Relaxed structures: Ti2MnFeIr2Al2

In Ti2MnFeIr2Al2, every Ti atom was replaced by Nb or Ta. Each began in the structure of Ti2MnFeIr2Al2, and the atoms and the lattice relaxed within its symmetry.

Ti2MnFeIr2Al2 (P-4m2), spin-polarized, relaxed in LDA (our DFT code):
{"group": "P-4m2", "cell": {"a": 4.168, "c": 5.883}, "sites": [["Al", "2g", 0, 0.5, 0.7487], ["Fe", "1c", 0.5, 0.5, 0.5], ["Ir", "1b", 0.5, 0.5, 0], ["Ir", "1d", 0, 0, 0.5], ["Mn", "1a", 0, 0, 0], ["Ti", "2g", 0, 0.5, 0.2499]]}

Ti2MnFeIr2Al2 (P-4m2), spin-polarized, relaxed in MS0 (VASP):
{"group": "P-4m2", "cell": {"a": 4.236, "c": 5.932}, "sites": [["Al", "2g", 0, 0.5, 0.7492], ["Fe", "1c", 0.5, 0.5, 0.5], ["Ir", "1b", 0.5, 0.5, 0], ["Ir", "1d", 0, 0, 0.5], ["Mn", "1a", 0, 0, 0], ["Ti", "2g", 0, 0.5, 0.2496]]}

Ti2MnFeIr2Al2 (P-4m2), spin-polarized, relaxed in r2SCAN (our DFT code):
{"group": "P-4m2", "cell": {"a": 4.232, "c": 5.947}, "sites": [["Al", "2g", 0, 0.5, 0.7479], ["Fe", "1c", 0.5, 0.5, 0.5], ["Ir", "1b", 0.5, 0.5, 0], ["Ir", "1d", 0, 0, 0.5], ["Mn", "1a", 0, 0, 0], ["Ti", "2g", 0, 0.5, 0.2508]]}

Ti2MnFeIr2Al2 (P-4m2), spin-polarized, relaxed in HSE06 (our DFT code):
{"group": "P-4m2", "cell": {"a": 4.23, "c": 5.932}, "sites": [["Al", "2g", 0, 0.5, 0.7472], ["Fe", "1c", 0.5, 0.5, 0.5], ["Ir", "1b", 0.5, 0.5, 0], ["Ir", "1d", 0, 0, 0.5], ["Mn", "1a", 0, 0, 0], ["Ti", "2g", 0, 0.5, 0.2509]]}

Nb2MnFeIr2Al2 (P-4m2), spin-polarized, relaxed in LDA (our DFT code):
{"group": "P-4m2", "cell": {"a": 4.249, "c": 6.027}, "sites": [["Al", "2g", 0, 0.5, 0.7487], ["Fe", "1c", 0.5, 0.5, 0.5], ["Ir", "1b", 0.5, 0.5, 0], ["Ir", "1d", 0, 0, 0.5], ["Mn", "1a", 0, 0, 0], ["Nb", "2g", 0, 0.5, 0.2499]]}

Nb2MnFeIr2Al2 (P-4m2), spin-polarized, relaxed in r2SCAN (our DFT code):
{"group": "P-4m2", "cell": {"a": 4.31, "c": 6.112}, "sites": [["Al", "2g", 0, 0.5, 0.7491], ["Fe", "1c", 0.5, 0.5, 0.5], ["Ir", "1b", 0.5, 0.5, 0], ["Ir", "1d", 0, 0, 0.5], ["Mn", "1a", 0, 0, 0], ["Nb", "2g", 0, 0.5, 0.2503]]}

Ta2MnFeIr2Al2 (P-4m2), spin-polarized, relaxed in LDA (our DFT code):
{"group": "P-4m2", "cell": {"a": 4.248, "c": 6.02}, "sites": [["Al", "2g", 0, 0.5, 0.7487], ["Fe", "1c", 0.5, 0.5, 0.5], ["Ir", "1b", 0.5, 0.5, 0], ["Ir", "1d", 0, 0, 0.5], ["Mn", "1a", 0, 0, 0], ["Ta", "2g", 0, 0.5, 0.2503]]}

Ta2MnFeIr2Al2 (P-4m2), spin-polarized, relaxed in MS0 (VASP):
{"group": "P-4m2", "cell": {"a": 4.289, "c": 6.064}, "sites": [["Al", "2g", 0, 0.5, 0.7489], ["Fe", "1c", 0.5, 0.5, 0.5], ["Ir", "1b", 0.5, 0.5, 0], ["Ir", "1d", 0, 0, 0.5], ["Mn", "1a", 0, 0, 0], ["Ta", "2g", 0, 0.5, 0.2505]]}

Ta2MnFeIr2Al2 (P-4m2), spin-polarized, relaxed in r2SCAN (our DFT code):
{"group": "P-4m2", "cell": {"a": 4.304, "c": 6.096}, "sites": [["Al", "2g", 0, 0.5, 0.7491], ["Fe", "1c", 0.5, 0.5, 0.5], ["Ir", "1b", 0.5, 0.5, 0], ["Ir", "1d", 0, 0, 0.5], ["Mn", "1a", 0, 0, 0], ["Ta", "2g", 0, 0.5, 0.2504]]}

Ta2MnFeIr2Al2 (P-4m2), spin-polarized, relaxed in HSE06 (our DFT code):
{"group": "P-4m2", "cell": {"a": 4.299, "c": 6.096}, "sites": [["Al", "2g", 0, 0.5, 0.75], ["Fe", "1c", 0.5, 0.5, 0.5], ["Ir", "1b", 0.5, 0.5, 0], ["Ir", "1d", 0, 0, 0.5], ["Mn", "1a", 0, 0, 0], ["Ta", "2g", 0, 0.5, 0.2502]]}

Ta2MnFeIr2Al2 (P-4m2), spin-polarized, relaxed in HSE12 (our DFT code):
{"group": "P-4m2", "cell": {"a": 4.296, "c": 6.093}, "sites": [["Al", "2g", 0, 0.5, 0.7504], ["Fe", "1c", 0.5, 0.5, 0.5], ["Ir", "1b", 0.5, 0.5, 0], ["Ir", "1d", 0, 0, 0.5], ["Mn", "1a", 0, 0, 0], ["Ta", "2g", 0, 0.5, 0.2503]]}
